Relaxed structures: VW2CN2

In VW2CN2, every W atom was replaced by Nb or Ta. Each began in the structure of VW2CN2, and the atoms and the lattice relaxed within its symmetry.

VW2CN2 (P3m1), relaxed in LDA (Quantum ESPRESSO):
{"group": "P3m1", "cell": {"a": 2.825, "c": 8.235}, "sites": [["C", "1a", 0, 0, 0.3398], ["N", "1a", 0, 0, 0.6616], ["N", "1a", 0, 0, 0.9977], ["V", "1b", "1/3", "2/3", 0.5002], ["W", "1b", "1/3", "2/3", 0.1731], ["W", "1b", "1/3", "2/3", 0.8276]]}

VTa2CN2 (P3m1), relaxed in LDA (Quantum ESPRESSO):
{"group": "P3m1", "cell": {"a": 2.883, "c": 8.286}, "sites": [["C", "1a", 0, 0, 0.3467], ["N", "1a", 0, 0, 0.6585], ["N", "1a", 0, 0, 0.9968], ["Ta", "1b", "1/3", "2/3", 0.1735], ["Ta", "1b", "1/3", "2/3", 0.826], ["V", "1b", "1/3", "2/3", 0.4985]]}

VNb2CN2 (P3m1), held on the lattice of VW2CN2, relaxed in PBEsol (VASP):
{"group": "P3m1", "cell": {"a": 2.843, "c": 8.294}, "sites": [["C", "1a", 0, 0, 0.3476], ["N", "1a", 0, 0, 0.6571], ["N", "1a", 0, 0, 0.997], ["Nb", "1b", "1/3", "2/3", 0.1727], ["Nb", "1b", "1/3", "2/3", 0.8266], ["V", "1b", "1/3", "2/3", 0.4991]]}
